Relaxed structures: CsLiHgF6

One point defect at a time was put into CsLiHgF6: Li interstitial; F interstitial; H interstitial. The perfect cell has 27 atoms. Its lattice was held, and the atoms relaxed.

CsLiHgF6 (P312), relaxed in r2SCAN:
{"group": "P312", "cell": {"a": 5.418, "c": 6.601}, "sites": [["Cs", "1a", 0, 0, 0], ["F", "6l", 0.0082, 0.3836, 0.6759], ["Hg", "1f", "2/3", "1/3", 0.5], ["Li", "1d", "1/3", "2/3", 0.5]]}

A neutral Li interstitial in CsLiHgF6 (P312), 27-atom cell, relaxed in r2SCAN:
{"group": "R32", "cell": {"a": 9.385, "c": 19.804}, "sites": [["Cs", "3a", 0, 0, 0], ["Cs", "6c", 0, 0, 0.3226], ["F", "18f", 0.0538, 0.503, 0.435], ["F", "18f", 0.1032, 0.2132, 0.4462], ["F", "18f", 0.1052, 0.5598, 0.7869], ["Hg", "9e", 0, 0.659, 0.5], ["Li", "3b", 0, 0, 0.5], ["Li", "9e", 0, 0.3262, 0.5]]}

A neutral Li interstitial in CsLiHgF6 (P312), 27-atom cell, relaxed in PBEsol:
{"group": "R32", "cell": {"a": 9.449, "c": 19.462}, "sites": [["Cs", "3a", 0, 0, 0], ["Cs", "6c", 0, 0, 0.3215], ["F", "18f", 0.0527, 0.5044, 0.4339], ["F", "18f", 0.1033, 0.5588, 0.786], ["F", "18f", 0.1039, 0.2131, 0.4451], ["Hg", "9e", 0, 0.6603, 0.5], ["Li", "3b", 0, 0, 0.5], ["Li", "9e", 0, 0.3273, 0.5]]}

A neutral F interstitial in CsLiHgF6 (P312), 27-atom cell, relaxed in r2SCAN:
28
Lattice="5.4185 0 6.6015 -2.7092 4.6925 6.6015 -2.7092 -4.6925 6.6015" pbc="T T T"
F -1.223 -2.036 3.818
F -0.782 1.598 4.392
F 2.497 -0.07 4.938
Cs -0.001 -0.403 6.317
Cs 5.07 0.197 6.625
F -2.815 1.883 7.371
F 1.44 -1.999 8.429
F -1.656 -2.876 8.738
F 3.161 0.066 8.738
F 0.496 2.043 8.823
F -2.1 -0.188 8.907
Hg -1.945 1.77 9.143
F -1.713 3.724 9.226
Li 2.52 -1.528 9.816
Hg 2.569 1.516 9.927
Hg -0.07 -3.006 9.974
Li -2.847 -1.727 9.973
Li 0.147 3.38 10.221
F -0.97 -1.591 10.997
F 1.785 -0.028 10.985
F -3.782 0.887 10.989
F -1.111 1.759 10.954
F 1.591 -2.692 11.086
F 1.782 2.86 11.137
F -3.557 -0.644 11.427
Cs -0.084 0.313 13.373
F 0.872 -1.781 15.412
F -1.984 0.138 15.625

A neutral F interstitial in CsLiHgF6 (P312), 27-atom cell, relaxed in PBEsol:
28
Lattice="5.4552 0 6.4873 -2.7276 4.7244 6.4873 -2.7276 -4.7244 6.4873" pbc="T T T"
F -1.225 -2.048 3.803
F -0.844 1.63 4.352
F 2.532 -0.065 4.849
Cs 0.068 -0.355 6.212
Cs 5.12 0.175 6.505
F -2.883 1.882 7.256
F 1.441 -2.004 8.273
F -1.676 -2.907 8.585
F 3.157 0.062 8.559
F 0.509 2.043 8.63
F -2.072 -0.201 8.739
Hg -1.951 1.758 8.992
F -1.726 3.716 9.076
Li 2.533 -1.53 9.671
Hg 2.573 1.534 9.737
Hg -0.063 -3.025 9.796
Li -2.877 -1.735 9.812
Li 0.155 3.413 9.997
F 1.81 -0.011 10.822
F -3.803 0.929 10.815
F -1.083 1.746 10.783
F 1.596 -2.695 10.923
F -0.991 -1.644 10.854
F 1.779 2.9 10.928
F -3.59 -0.636 11.241
Cs -0.073 0.298 13.135
F 0.869 -1.808 15.096
F -2.012 0.153 15.293

A neutral H interstitial in CsLiHgF6 (P312), 27-atom cell, relaxed in r2SCAN:
28
Lattice="5.4185 0 6.6015 -2.7092 4.6925 6.6015 -2.7092 -4.6925 6.6015" pbc="T T T"
F -0.99 -1.869 3.719
F -1.221 1.641 4.21
F 1.956 0.278 4.367
Cs -0.415 -0.325 6.313
Cs 5.248 0.071 6.558
F 0.844 1.664 8.55
F -1.545 -2.883 8.598
F 1.054 -1.692 8.741
F 3.084 -0.081 8.698
F -1.983 0.454 8.704
F -1.957 3.353 8.922
H -2.776 3.197 9.538
Li -0.124 3.218 9.493
Li -2.872 -1.977 9.65
Hg 2.482 1.539 9.715
Hg 0.061 -3.021 9.817
Li 2.657 -1.409 10.142
F -3.984 -0.262 10.352
Hg -2.335 0.785 10.607
F 1.672 3.03 10.751
F -1.474 -1.439 10.87
F -0.693 1.849 10.903
F 1.679 -2.888 11.009
F 2.181 -0.137 11.32
F -2.731 1.086 12.509
Cs 0.114 -0.231 13.316
F 1.401 -2.228 14.828
F -2.044 -0.158 15.161

A neutral H interstitial in CsLiHgF6 (P312), 27-atom cell, relaxed in PBEsol:
28
Lattice="5.4552 0 6.4873 -2.7276 4.7244 6.4873 -2.7276 -4.7244 6.4873" pbc="T T T"
F -0.976 -1.877 3.641
F -1.225 1.645 4.196
F 1.928 0.345 4.325
Cs -0.4 -0.317 6.209
Cs 5.265 0.086 6.436
F -1.58 -2.882 8.409
F 0.879 1.71 8.367
F 3.08 -0.097 8.533
F -1.974 0.51 8.499
F 1.056 -1.73 8.55
F -1.953 3.397 8.739
Li -0.122 3.221 9.296
H -2.793 3.218 9.367
Li -2.904 -2.013 9.507
Hg 0.041 -3.026 9.641
Hg 2.503 1.527 9.57
Li 2.678 -1.429 9.976
F -3.983 -0.269 10.128
Hg -2.343 0.791 10.406
F 1.69 3.008 10.623
F -1.464 -1.428 10.678
F -0.708 1.859 10.728
F 1.653 -2.854 10.868
F 2.216 -0.141 11.165
F -2.755 1.046 12.309
Cs 0.091 -0.315 13.061
F 1.383 -2.276 14.57
F -2.012 -0.134 14.938
